Relaxed structures: LiInO2

The amount of Mg in strained LiInO2 was varied, by putting it in place of one Li atom in cells of 32 and 16 atoms. In each cell the atoms and the lattice normal to the strained plane relaxed.

Mg substituting for Li in LiInO2 (P4/nmm), under +1.5% of biaxial strain in the (001) plane (on the ordered crystal's own axes), 12.5% Mg, relaxed in PBE+D3(BJ) (VASP):
{"group": "I-4m2", "cell": {"a": 6.747, "c": 16.763}, "sites": [["In", "8i", 0, 0.2476, 0.4251], ["In", "8i", 0, 0.2504, 0.9242], ["Li", "2d", 0, 0.5, 0.75], ["Li", "4e", 0, 0, 0.2474], ["Li", "8h", 0.2397, 0.2603, 0.75], ["Mg", "2c", 0, 0.5, 0.25], ["O", "8i", 0, 0.2459, 0.5551], ["O", "8i", 0, 0.2485, 0.3042], ["O", "8i", 0, 0.2508, 0.8054], ["O", "8i", 0, 0.2536, 0.0537]]}

Mg substituting for Li in LiInO2 (P4/nmm), under +1.5% of biaxial strain in the (001) plane (on the ordered crystal's own axes), 25% Mg, relaxed in PBE+D3(BJ) (VASP):
{"group": "I-42m", "cell": {"a": 4.771, "c": 16.9}, "sites": [["In", "8i", 0.2471, 0.2471, 0.6753], ["Li", "2b", 0, 0, 0.5], ["Li", "4c", 0, 0.5, 0], ["Mg", "2a", 0, 0, 0], ["O", "8i", 0.2486, 0.2486, 0.3059], ["O", "8i", 0.2493, 0.2493, 0.5539]]}
